Computed properties of SnGeF4 (C2221)

This crystal was derived from SnF2 (P212121) by replacing 50% of the Sn by Ge in an ordered pattern.

How was it computed?
Our DFT code relaxed the cell in PBE, with our DFT code's soft PAW datasets, plane waves to 420 eV, Gaussian smearing of 0.02 eV. That geometry also served for the hybrid HSE06 (our DFT code). A copy was also relaxed with the machine-learned potential SevenNet-0 and r2SCAN+rVV10 (our DFT code).

Computing times, on virtual CPUs of a shared Intel Xeon (Granite Rapids) server
Method | k-points | One run
PBE (our DFT code) | 5×5×3 | 77 s on 1 CPU
r2SCAN+rVV10 (our DFT code) | 5×5×3 | 54 s on 1 CPU
HSE06 (our DFT code) | 3×3×2 | 3.8 min on 1 CPU
SevenNet-0 | n/a | under 1 s on 1 CPU
One run is the wall time to compute the 12-atom cell from scratch, at fixed geometry with those k-points, plus any analysis of its bands, orbitals and charges, which differs between methods.

In PBE, the conduction edge lies off the points of symmetry and was only roughly located, which at times puts the electron mass 10% or more off.

Where are the atoms?
Orthorhombic, C2221 (No. 20), with a = 7.216 Å, b = 7.584 Å, c = 8.460 Å
F 8c (0.439, 0.295, 0.095), 8c (0.206, 0.435, 0.331)
Ge 4b (0, 0.033, 3/4)
Sn 4a (0.499, 0, 0)

Sn has 4 F at 2.11 to 2.41 Å; Ge has 4 F at 1.90 to 2.24 Å.

What does the calculation predict?
Property | Method and value
Band gap (eV) | PBE gives 3.64, HSE06 gives 4.68, r2SCAN+rVV10 gives 3.99
Formation energy (eV/atom) | PBE gives −2.181, SevenNet-0 gives −2.178, r2SCAN+rVV10 gives −2.315
Volume per atom (Å³) | PBE gives 19.29, SevenNet-0 gives 18.09, r2SCAN+rVV10 gives 16.43
Mean static permittivity | PBE gives 20.3
Bulk modulus (GPa) | PBE gives 8
Harmonic-mean electron mass (m_e) | PBE gives 0.835

In PBE the gap is indirect; the valence edge is mainly F p, Ge s and Sn s; the conduction edge is mainly Ge p and Sn p. In VASP, PBE gives a mean static permittivity of 16.5.

What is known of its stability?
At 0 K, PBE finds no imaginary vibration at the zone centre, though SevenNet-0 finds it unstable, with imaginary vibration in a supercell of 48 atoms (down to 29i cm⁻¹).